Computed properties of Zr2ZnSi2 (C2/c)

Zr2ZnSi2 was derived from Zr2AlSi2 (C2/c) by replacing Al by Zn.

How was it computed?
Structure relaxed by r2SCAN in our DFT code. Relaxed separately: PBEsol (our DFT code) and the machine-learned potential PET-OMat-S.

Computing times, on virtual CPUs of a shared AMD EPYC server
Method | k-points | One run
r2SCAN (our DFT code) | 8×8×5 | 88 s on 1 CPU
PBEsol (our DFT code) | 8×8×5 | 74 s on 1 CPU
revTPSS (VASP) | 8×8×5 | not given
HSE03 (our DFT code) | 4×4×3 | 79 s on 1 CPU
HSE06 (our DFT code) | 4×4×3 | 79 s on 1 CPU
PET-OMat-S | n/a | under 1 s on 1 CPU
One run is the wall time to compute the 10-atom cell from scratch, at fixed geometry with those k-points, plus any analysis of its bands, orbitals and charges, which differs between methods.

What does the calculation predict?
Formation energy (eV/atom): r2SCAN gives −0.781, PBEsol gives −0.813, PET-OMat-S gives −0.710
Volume per atom (Å³): r2SCAN gives 16.77, PBEsol gives 16.42, PET-OMat-S gives 17.00
Bulk modulus (GPa): PBEsol gives 143, PET-OMat-S gives 124
Shear modulus (GPa): PBEsol gives 95, PET-OMat-S gives 80
Debye temperature from elasticity (K): PBEsol gives 510, PET-OMat-S gives 470
Highest TO phonon at Γ (cm⁻¹): PBEsol gives 401, PET-OMat-S gives 396

It has no band gap in r2SCAN.

What is known of its stability?
At 0 K, PBEsol finds no imaginary vibration at the zone centre.

Where are the atoms?
The crystal is monoclinic, C2/c (No. 15), with a = 9.235 Å, b = 5.239 Å, c = 7.156 Å, β = 104.4°. Its sites are Zn 4e (0, 0.686, 1/4); Si 8f (0.363, 0.133, 0.502); Zr 8f (0.149, 0.133, 0.149).